Relaxed structures: MnFe2Sn3

In MnFe2Sn3, every Mn atom was replaced by V or Hf. Each began in the structure of MnFe2Sn3, and the atoms and the lattice relaxed within its symmetry.

MnFe2Sn3 (Cmmm), spin-polarized, relaxed in PBEsol (VASP):
{"group": "Cmmm", "cell": {"a": 5.228, "b": 9.038, "c": 4.391}, "sites": [["Fe", "4e", 0.25, 0.25, 0], ["Mn", "2a", 0, 0, 0], ["Sn", "2b", 0, 0.5, 0], ["Sn", "4j", 0, 0.1678, 0.5]]}

VFe2Sn3 (Cmmm), spin-polarized, relaxed in PBEsol (VASP):
{"group": "Cmmm", "cell": {"a": 5.266, "b": 9.324, "c": 4.4}, "sites": [["Fe", "4e", 0.25, 0.25, 0], ["Sn", "2b", 0, 0.5, 0], ["Sn", "4j", 0, 0.1673, 0.5], ["V", "2a", 0, 0, 0]]}

HfFe2Sn3 (Cmmm), relaxed in PBEsol (VASP):
{"group": "Cmmm", "cell": {"a": 5.799, "b": 8.889, "c": 4.443}, "sites": [["Fe", "4e", 0.25, 0.25, 0], ["Hf", "2a", 0, 0, 0], ["Sn", "2b", 0, 0.5, 0], ["Sn", "4j", 0, 0.2029, 0.5]]}
